Pb4MgSe2Te3 (R3m)

This crystal was built from Pb4CdSe2Te3 (R3m; itself made from PbTe by substitution) by replacing Cd by Mg.

Method
Structure relaxed by HSE06 in a DFT program. Relaxed separately: r2SCAN, the machine-learned potential MACE-MPA-0 and the hybrid HISS.

Computing times, on virtual CPUs of a shared AMD EPYC server
Method | k-points | One run
HSE06 | 4×4×4 | 81 s on 4 CPUs
r2SCAN | 7×7×7 | 3.3 min on 1 CPU
HISS | 4×4×4 | 1.9 min on 4 CPUs
MACE-MPA-0 | n/a | under 1 s on 1 CPU
One run is the wall time to compute the 10-atom cell from scratch, at fixed geometry with those k-points, plus any analysis of its bands, orbitals and charges, which differs between methods. Semilocal runs correct the energies, forces and stresses of HSE06 and HISS for a coarse k-mesh, and a single run's time leaves them out.

Spin-orbit coupling is left out of the properties listed below, though the crystal holds Pb and Te. HISS is a doubly range-separated hybrid on PBE, with exact exchange only at middle range. The HSE06 k-mesh is coarse, which can put its gap about 0.05 eV off.

Structure
Trigonal, R3m (No. 160, hexagonal axes), with a = 4.412 Å, c = 54.580 Å
Se 3a (0, 0, 0.9975), 3a (0, 0, 0.2071)
Mg 3a (0, 0, 0.8977)
Te 3a (0, 0, 0.3988), 3a (0, 0, 0.8043), 3a (0, 0, 0.5953)
Pb 3a (0, 0, 0.6949), 3a (0, 0, 0.1005), 3a (0, 0, 0.5061), 3a (0, 0, 0.2978)

Mg has 3 Se at 2.86 and 3 Te at 3.06 Å.

Properties
Property | Method and value
Band gap (eV) | HSE06 gives 0.92, r2SCAN gives 0.83, HISS gives 1.04
Formation energy (eV/atom) | HSE06 gives −0.618, r2SCAN gives −0.667, MACE-MPA-0 gives −0.563
Volume per atom (Å³) | HSE06 gives 30.67, r2SCAN gives 30.90, MACE-MPA-0 gives 31.44, HISS gives 30.53
Bulk modulus (GPa) | MACE-MPA-0 gives 41
Harmonic-mean electron mass (m_e) | r2SCAN gives 0.233, HISS gives 0.225
Harmonic-mean hole mass (m_e) | r2SCAN gives 0.17, HISS gives 0.17

In HSE06 the gap is indirect. The tight-binding model GFN1-xTB disagrees on the volume per atom, giving 27.01 Å³. PBEsol in a DFT program disagrees on the band gap, giving 0.42 eV.

Stability
At 0 K, HSE06 finds no imaginary vibration at the zone centre.